Relaxed structures: SnO

Biaxial strain was applied to SnO in the (001) plane. Positive strain is tensile. The atoms and the rest of the lattice relaxed, so that the only stress is the imposed one.

SnO (Pmn21), -2% biaxial strain in the (001) plane, relaxed in r2SCAN+rVV10 (our DFT code) (doubtful):
{"group": "Pmn2_1", "cell": {"a": 3.237, "b": 5.642, "c": 4.139}, "sites": [["O", "2a", 0, 0.8948, 0.7778], ["Sn", "2a", 0, 0.2328, 0.9985]]}

SnO (Pmn21), -2% biaxial strain in the (001) plane, relaxed in rVV10 (our DFT code):
{"group": "Pmn2_1", "cell": {"a": 3.341, "b": 5.774, "c": 4.051}, "sites": [["O", "2a", 0, 0.8845, 0.7883], ["Sn", "2a", 0, 0.2322, 0.988]]}

SnO (Pmn21), -2% biaxial strain in the (001) plane, relaxed in LDA (VASP) (doubtful: it relaxed to a cell whose proportions differ from the given one's by over 8%):
{"group": "Pmn2_1", "cell": {"a": 3.236, "b": 5.605, "c": 3.718}, "sites": [["O", "2a", 0, 0.8785, 0.8035], ["Sn", "2a", 0, 0.241, 0.9728]]}

SnO (Pmn21), -1% biaxial strain in the (001) plane, relaxed in r2SCAN+rVV10 (our DFT code) (doubtful):
{"group": "Pmn2_1", "cell": {"a": 3.27, "b": 5.699, "c": 4.067}, "sites": [["O", "2a", 0, 0.894, 0.7792], ["Sn", "2a", 0, 0.2312, 0.9971]]}

SnO (Pmn21), -1% biaxial strain in the (001) plane, relaxed in rVV10 (our DFT code):
{"group": "Pmn2_1", "cell": {"a": 3.375, "b": 5.833, "c": 3.983}, "sites": [["O", "2a", 0, 0.8842, 0.79], ["Sn", "2a", 0, 0.2305, 0.9863]]}

SnO (Pmn21), -1% biaxial strain in the (001) plane, relaxed in LDA (VASP) (doubtful: it relaxed to a cell whose proportions differ from the given one's by over 8%):
{"group": "Pmn2_1", "cell": {"a": 3.269, "b": 5.663, "c": 3.659}, "sites": [["O", "2a", 0, 0.8788, 0.8052], ["Sn", "2a", 0, 0.2391, 0.9711]]}

SnO (Pmn21), +1% biaxial strain in the (001) plane, relaxed in r2SCAN+rVV10 (our DFT code) (doubtful):
{"group": "Pmn2_1", "cell": {"a": 3.336, "b": 5.815, "c": 3.94}, "sites": [["O", "2a", 0, 0.8934, 0.7813], ["Sn", "2a", 0, 0.2277, 0.995]]}

SnO (Pmn21), +1% biaxial strain in the (001) plane, relaxed in rVV10 (our DFT code):
{"group": "Pmn2_1", "cell": {"a": 3.443, "b": 5.951, "c": 3.875}, "sites": [["O", "2a", 0, 0.8849, 0.7917], ["Sn", "2a", 0, 0.2266, 0.9846]]}

SnO (Pmn21), +1% biaxial strain in the (001) plane, relaxed in LDA (VASP) (doubtful: it relaxed to a cell whose proportions differ from the given one's by over 8%):
{"group": "Pmn2_1", "cell": {"a": 3.335, "b": 5.777, "c": 3.564}, "sites": [["O", "2a", 0, 0.8801, 0.8071], ["Sn", "2a", 0, 0.2349, 0.9692]]}

SnO (Pmn21), +2% biaxial strain in the (001) plane, relaxed in r2SCAN+rVV10 (our DFT code) (doubtful):
{"group": "Pmn2_1", "cell": {"a": 3.369, "b": 5.872, "c": 3.883}, "sites": [["O", "2a", 0, 0.8935, 0.7821], ["Sn", "2a", 0, 0.2258, 0.9942]]}

SnO (Pmn21), +2% biaxial strain in the (001) plane, relaxed in rVV10 (our DFT code):
{"group": "Pmn2_1", "cell": {"a": 3.478, "b": 6.01, "c": 3.831}, "sites": [["O", "2a", 0, 0.8855, 0.7921], ["Sn", "2a", 0, 0.2245, 0.9842]]}

SnO (Pmn21), +2% biaxial strain in the (001) plane, relaxed in LDA (VASP) (doubtful: it relaxed to a cell whose proportions differ from the given one's by over 8%):
{"group": "Pmn2_1", "cell": {"a": 3.368, "b": 5.834, "c": 3.527}, "sites": [["O", "2a", 0, 0.8809, 0.8072], ["Sn", "2a", 0, 0.2326, 0.9691]]}

SnO (Pmn21), +2% biaxial strain in the (001) plane, other dimensions held, relaxed in r2SCAN+rVV10 (our DFT code) (doubtful):
{"group": "Pmn2_1", "cell": {"a": 3.369, "b": 5.872, "c": 4.001}, "sites": [["O", "2a", 0, 0.8976, 0.7761], ["Sn", "2a", 0, 0.2239, 0.0002]]}

SnO (Pmn21), +2% biaxial strain in the (001) plane, other dimensions held, relaxed in rVV10 (our DFT code):
{"group": "Pmn2_1", "cell": {"a": 3.478, "b": 6.01, "c": 3.924}, "sites": [["O", "2a", 0, 0.8882, 0.787], ["Sn", "2a", 0, 0.2231, 0.9893]]}

SnO (Pmn21), +2% biaxial strain in the (001) plane, other dimensions held, relaxed in LDA (VASP) (doubtful: it relaxed to a cell whose proportions differ from the given one's by over 8%):
{"group": "Pmn2_1", "cell": {"a": 3.368, "b": 5.834, "c": 3.608}, "sites": [["O", "2a", 0, 0.8827, 0.8016], ["Sn", "2a", 0, 0.2313, 0.9747]]}
